Relaxed structures: SnO2

A uniaxial stress strained SnO2 along [001]. Positive strain is tensile. The atoms and the rest of the lattice relaxed, so that the only stress is the imposed one.

SnO2 (Pbcn), -2.4% uniaxial strain along [001], relaxed in HSE06 (VASP):
{"group": "Pbcn", "cell": {"a": 4.786, "b": 5.76, "c": 5.106}, "sites": [["O", "8d", 0.229, 0.1065, 0.0799], ["Sn", "4c", 0, 0.1691, 0.75]]}

SnO2 (Pbcn), -2.4% uniaxial strain along [001], relaxed in PBEsol (VASP):
{"group": "Pbcn", "cell": {"a": 4.808, "b": 5.774, "c": 5.128}, "sites": [["O", "8d", 0.231, 0.103, 0.0781], ["Sn", "4c", 0, 0.171, 0.75]]}

SnO2 (Pbcn), -2.4% uniaxial strain along [001], relaxed in r2SCAN (VASP):
{"group": "Pbcn", "cell": {"a": 4.797, "b": 5.772, "c": 5.122}, "sites": [["O", "8d", 0.23, 0.1053, 0.0795], ["Sn", "4c", 0, 0.1694, 0.75]]}

SnO2 (Pbcn), -1.2% uniaxial strain along [001], relaxed in HSE06 (VASP):
{"group": "Pbcn", "cell": {"a": 4.757, "b": 5.75, "c": 5.169}, "sites": [["O", "8d", 0.2289, 0.1076, 0.0796], ["Sn", "4c", 0, 0.1669, 0.75]]}

SnO2 (Pbcn), -1.2% uniaxial strain along [001], relaxed in PBEsol (VASP):
{"group": "Pbcn", "cell": {"a": 4.778, "b": 5.765, "c": 5.191}, "sites": [["O", "8d", 0.231, 0.1042, 0.0779], ["Sn", "4c", 0, 0.1688, 0.75]]}

SnO2 (Pbcn), -1.2% uniaxial strain along [001], relaxed in r2SCAN (VASP):
{"group": "Pbcn", "cell": {"a": 4.768, "b": 5.761, "c": 5.185}, "sites": [["O", "8d", 0.2299, 0.1064, 0.0791], ["Sn", "4c", 0, 0.1673, 0.75]]}

SnO2 (Pbcn), +1.2% uniaxial strain along [001], relaxed in HSE06 (VASP):
{"group": "Pbcn", "cell": {"a": 4.698, "b": 5.733, "c": 5.295}, "sites": [["O", "8d", 0.2287, 0.11, 0.0793], ["Sn", "4c", 0, 0.1627, 0.75]]}

SnO2 (Pbcn), +1.2% uniaxial strain along [001], relaxed in PBEsol (VASP):
{"group": "Pbcn", "cell": {"a": 4.717, "b": 5.751, "c": 5.317}, "sites": [["O", "8d", 0.2308, 0.1068, 0.0777], ["Sn", "4c", 0, 0.1644, 0.75]]}

SnO2 (Pbcn), +1.2% uniaxial strain along [001], relaxed in r2SCAN (VASP):
{"group": "Pbcn", "cell": {"a": 4.709, "b": 5.746, "c": 5.311}, "sites": [["O", "8d", 0.2297, 0.1088, 0.0788], ["Sn", "4c", 0, 0.1631, 0.75]]}

SnO2 (Pbcn), +2.4% uniaxial strain along [001], relaxed in HSE06 (VASP):
{"group": "Pbcn", "cell": {"a": 4.669, "b": 5.726, "c": 5.357}, "sites": [["O", "8d", 0.2286, 0.1111, 0.0793], ["Sn", "4c", 0, 0.1607, 0.75]]}

SnO2 (Pbcn), +2.4% uniaxial strain along [001], relaxed in PBEsol (VASP):
{"group": "Pbcn", "cell": {"a": 4.686, "b": 5.746, "c": 5.38}, "sites": [["O", "8d", 0.2306, 0.1081, 0.0778], ["Sn", "4c", 0, 0.1622, 0.75]]}

SnO2 (Pbcn), +2.4% uniaxial strain along [001], relaxed in r2SCAN (VASP):
{"group": "Pbcn", "cell": {"a": 4.677, "b": 5.742, "c": 5.374}, "sites": [["O", "8d", 0.2296, 0.11, 0.0788], ["Sn", "4c", 0, 0.161, 0.75]]}

SnO2 (Pbcn), +2.4% uniaxial strain along [001], other dimensions held, relaxed in HSE06 (VASP):
{"group": "Pbcn", "cell": {"a": 4.728, "b": 5.74, "c": 5.357}, "sites": [["O", "8d", 0.2272, 0.1116, 0.0797], ["Sn", "4c", 0, 0.1614, 0.75]]}

SnO2 (Pbcn), +2.4% uniaxial strain along [001], other dimensions held, relaxed in PBEsol (VASP):
{"group": "Pbcn", "cell": {"a": 4.747, "b": 5.757, "c": 5.38}, "sites": [["O", "8d", 0.2292, 0.1085, 0.0781], ["Sn", "4c", 0, 0.163, 0.75]]}

SnO2 (Pbcn), +2.4% uniaxial strain along [001], other dimensions held, relaxed in r2SCAN (VASP):
{"group": "Pbcn", "cell": {"a": 4.739, "b": 5.753, "c": 5.374}, "sites": [["O", "8d", 0.2282, 0.1104, 0.0792], ["Sn", "4c", 0, 0.1619, 0.75]]}
